CoAuSn4 (P4/mmm)

This crystal was derived from PdAuSn4 (P4/mmm) by replacing Pd by Co.

We optimised the atoms and lattice with plane-wave r2SCAN, keeping the symmetry. For comparison we relaxed it with the hybrid HSE06.

Computing times, on virtual CPUs of a shared AMD EPYC server
Method | k-points | One run
r2SCAN | 9×9×6 | 57 s on 1 CPU
HISS | 7×7×5 | 65 s on 4 CPUs
HSE06 | 7×7×5 | 64 s on 4 CPUs
PBEsol+DMFT (w2dynamics) | 8×8×6 | not given
One run is the wall time to compute the 6-atom cell from scratch, at fixed geometry with those k-points, plus any analysis of its bands, orbitals and charges, which differs between methods. DMFT's k-points and times are for primitive cells, which can have fewer atoms, and one run covers its bands and all the iterations of its loop.

The properties listed below are for a state with no moment on Co. The plasma energy is the unscreened one, from the bands' slopes on the Fermi surface, which was sampled on a fine grid of its own, and not on the k-mesh. It is not the plasmon's energy, which is shifted by transitions between bands. Among metals that have been measured, Drude fits to optical data mostly come within 10% of such values for simple and noble metals. They are up to about 40% lower for transition metals and their compounds, and lower still for strongly correlated ones. The mean over directions is a root mean square. Spin-orbit coupling can matter with Au: in tests on metals with 5d elements, it lowered the plasma energy by 5% typically and 17% at most. The resistivity is only the part that phonons cause in a perfect, ordered crystal, by the Boltzmann equation with harmonic phonons and no thermal expansion. In tests, half of 74 compounds measured 1.1 to 2 times r2SCAN's value, or 1.2 to 2.1 times PBEsol's, in part from their defects. A quarter measured more, carbides often several times as much, and a few about a third less than was computed. Spin-orbit coupling is left out, and can matter with Au: in tests with Ta, W, Re, Ir and Pt, leaving it out put the resistivity 4 to 36% low. The mean over directions is the inverse of the mean conductivity, and is near a polycrystal's value. HSE06 tends to make a metal's bands too wide and its moments too large, so a GGA is often nearer to measurement.

{"space_group": "P4/mmm (No. 123)", "abc_angstrom": [4.479, 4.479, 6.623], "angles": [90, 90, 90], "sites": [["Co", "1a", 0, 0, 0], ["Sn", "4i", 0, 0.5, 0.2292], ["Au", "1d", 0.5, 0.5, 0.5]]}

Formation energy (eV/atom): r2SCAN gives 0.016, HSE06 gives 0.060
Volume per atom (Å³): r2SCAN gives 22.15, HSE06 gives 21.96
Resistivity from phonons at 300 K (mean over directions), in μΩ cm: r2SCAN gives 18.6
Drude plasma energy (mean over directions), in eV: r2SCAN gives 4.94

It has no band gap in r2SCAN, and the states at the Fermi level are mainly Sn p and Co d. It has none in HISS or HSE06 either. PBEsol in a DFT program disagrees on the formation energy, giving −0.130 eV/atom. Dynamical mean-field theory (PBEsol+DMFT in w2dynamics; U = 7.3 eV and J = 0.88 eV on Co d) describes the paramagnet at 600 K. Such results depend on U and J. The paramagnet is a Fermi liquid. It has a mass enhancement of 1.2 and no large unscreened d moment.

At 0 K, r2SCAN finds no imaginary vibration in a supercell of 108 atoms.